Crystal record: Zn3TeS2 (I212121)

This crystal was derived from CdTe (P3121) by replacing 66.7% of the Te by S in an ordered pattern, then replacing Cd by Zn.

Method
The geometry is from r2SCAN (our DFT code, 500 eV cutoff) under symmetry constraints. Values from the hybrid HSE06 (our DFT code) and PBEsol (our DFT code) follow a separate relaxation.

Computing times, on virtual CPUs of a shared AMD EPYC server
Method | k-points | One run
r2SCAN (our DFT code) | 6×4×6 | 2.4 min on 1 CPU
PBEsol (our DFT code) | 6×4×6 | 1.7 min on 1 CPU
TM (VASP) | 6×4×6 | not given
HSE06 (our DFT code) | 4×3×4 | 1.9 min on 2 CPUs
DD-r2SCANH (VASP) | 3×2×3 | not given
One run is the wall time to compute the 12-atom cell from scratch, at fixed geometry with those k-points, plus any analysis of its bands, orbitals and charges, which differs between methods. One run of DD-r2SCANH (VASP) leaves out the run for its permittivity. Semilocal runs correct the energies, forces and stresses of HSE06 (our DFT code) for a coarse k-mesh, and a single run's time leaves them out.

Spin-orbit coupling is left out of the properties listed below, though the crystal holds Te. The formation energy's elemental references include the S8 molecule. The HSE06 k-mesh is coarse, which can put its gap about 0.05 eV off.

Structure
The crystal is orthorhombic (I212121). Its primitive cell in POSCAR format:
Zn3TeS2
1.0
-4.0004 0 0
0 6.7231 -0.0003
2.0002 -3.3615 -9.0368
Zn S Te
6 4 2
Direct
0.2592 0.8333 0.6667
0.9074 0.3333 0.6667
0.9014 0.9014 0.3027
0.4213 0.4213 0.3425
0.7455 0.2454 0.9909
0.2654 0.7653 0.0306
0.0833 0.5688 0.1667
0.5833 0.0979 0.1667
0.1684 0.1685 0.8369
0.9982 0.4982 0.4964
0.6703 0.6703 0.8407
0.4963 0.9963 0.4927

Stability
At 0 K, r2SCAN finds no imaginary vibration at the zone centre.

Properties
Property | r2SCAN | HSE06 | PBEsol
Band gap (eV) | 1.52 | 1.94 | 1.01
Formation energy (eV/atom) | −0.614 | −0.616 | −0.484
Volume per atom (Å³) | 20.25 | 20.47 | 19.69
Bulk modulus (GPa) | n/a | n/a | 73
Harmonic-mean electron mass (m_e) | 0.146 | n/a | 0.117
Harmonic-mean hole mass (m_e) | 0.52 | n/a | 0.51

In r2SCAN the valence edge is mainly Te p and S p; the conduction edge is mainly Zn s and S s.